Crystal record: Y2Ni2Si (Immm)

Y2Ni2Si was modelled from Sc2Ni2Si (Immm) by replacing Sc by Y.

Our DFT code relaxed the cell in r2SCAN, with our DFT code's soft PAW datasets, plane waves to 500 eV, Gaussian smearing of 0.1 eV. A copy was also relaxed with PBEsol (our DFT code).

Computing times, on virtual CPUs of a shared AMD EPYC server
Method | k-points | One run
r2SCAN (our DFT code) | 13×13×13 | 1.9 min on 1 CPU
PBEsol (our DFT code) | 13×13×13 | 97 s on 1 CPU
r2SCAN+rVV10 (VASP) | 13×13×13 | not given
HSE06 (our DFT code) | 11×11×11 | 83 s on 12 CPUs
One run is the wall time to compute the 5-atom cell from scratch, at fixed geometry with those k-points, plus any analysis of its bands, orbitals and charges, which differs between methods.

The properties listed below are for a state with no moment on Ni. The plasma energy is the unscreened one, from the bands' slopes on the Fermi surface, which was sampled on a fine grid of its own, and not on the k-mesh. It is not the plasmon's energy, which is shifted by transitions between bands. Among metals that have been measured, Drude fits to optical data mostly come within 10% of such values for simple and noble metals. They are up to about 40% lower for transition metals and their compounds, and lower still for strongly correlated ones. The mean over directions is a root mean square. The resistivity is only the part that phonons cause in a perfect, ordered crystal, by the Boltzmann equation with harmonic phonons and no thermal expansion. In tests, half of 74 compounds measured 1.1 to 2 times r2SCAN's value, or 1.2 to 2.1 times PBEsol's, in part from their defects. A quarter measured more, carbides often several times as much, and a few about a third less than was computed. The mean over directions is the inverse of the mean conductivity, and is near a polycrystal's value.

The crystal is orthorhombic (Immm). Its primitive cell in extended XYZ format, in Å:
5
Lattice="-2.012 2.5997 4.2474 2.012 -2.5997 4.2474 2.012 2.5997 -4.2474" pbc="T T T"
Si 2.012 0 0
Y 0 0 2.602
Y 0 0 5.893
Ni 0 1.294 0
Ni 0 3.906 0

Property | Method and value
Formation energy (eV/atom) | r2SCAN gives −0.659, PBEsol gives −0.690
Volume per atom (Å³) | r2SCAN gives 17.77, PBEsol gives 17.32
Resistivity from phonons at 300 K (mean over directions), in μΩ cm | r2SCAN gives 43.5, PBEsol gives 43.1
Drude plasma energy (mean over directions), in eV | r2SCAN gives 3.86, PBEsol gives 3.84

It has no band gap in r2SCAN, and the states at the Fermi level are mainly Y d and Ni d. It has none in HSE06 either.

At 0 K, r2SCAN finds no imaginary vibration in a supercell of 320 atoms.